Relaxed structures: VO2

In VO2, every V atom was replaced by Zr, Mo or Ta. Each began in the structure of VO2, and the atoms and the lattice relaxed within its symmetry.

VO2 (P42/mnm), spin-polarized, relaxed in SCAN+rVV10 (VASP):
{"group": "P4_2/mnm", "cell": {"a": 4.53, "c": 2.834}, "sites": [["O", "4f", 0.2, 0.2, 0], ["V", "2b", 0, 0, 0.5]]}

ZrO2 (P42/mnm), relaxed in SCAN+rVV10 (VASP):
{"group": "P4_2/mnm", "cell": {"a": 4.855, "c": 3.254}, "sites": [["O", "4f", 0.1944, 0.1944, 0], ["Zr", "2b", 0, 0, 0.5]]}

MoO2 (P42/mnm), spin-polarized, relaxed in SCAN+rVV10 (VASP):
{"group": "P4_2/mnm", "cell": {"a": 4.624, "c": 3.19}, "sites": [["Mo", "2b", 0, 0, 0.5], ["O", "4f", 0.1951, 0.1951, 0]]}

MoO2 (P42/mnm), spin-polarized, relaxed in HSE06 (our DFT code):
{"group": "P4_2/mnm", "cell": {"a": 4.622, "c": 3.168}, "sites": [["Mo", "2b", 0, 0, 0.5], ["O", "4f", 0.1972, 0.1972, 0]]}

TaO2 (P42/mnm), unstable to distortion according to a learned potential, relaxed in SCAN+rVV10 (VASP):
{"group": "P4_2/mnm", "cell": {"a": 4.953, "c": 2.84}, "sites": [["O", "4f", 0.2155, 0.2155, 0], ["Ta", "2b", 0, 0, 0.5]]}

TaO2 (P42/mnm), held on the lattice of VO2, relaxed in r2SCAN (our DFT code):
{"group": "P4_2/mnm", "cell": {"a": 4.54, "c": 2.83}, "sites": [["O", "4f", 0.2083, 0.2083, 0], ["Ta", "2b", 0, 0, 0.5]]}

TaO2 (P42/mnm), held on the lattice of VO2, relaxed in PBEsol (our DFT code):
{"group": "P4_2/mnm", "cell": {"a": 4.537, "c": 2.801}, "sites": [["O", "4f", 0.2089, 0.2089, 0], ["Ta", "2b", 0, 0, 0.5]]}

TaO2 (P42/mnm), held on the lattice of VO2, relaxed in SCAN+rVV10 (VASP):
{"group": "P4_2/mnm", "cell": {"a": 4.53, "c": 2.834}, "sites": [["O", "4f", 0.2081, 0.2081, 0], ["Ta", "2b", 0, 0, 0.5]]}

TaO2 (P42/mnm), held on the lattice of VO2, relaxed in HSE06 (our DFT code):
{"group": "P4_2/mnm", "cell": {"a": 4.524, "c": 2.846}, "sites": [["O", "4f", 0.2087, 0.2087, 0], ["Ta", "2b", 0, 0, 0.5]]}
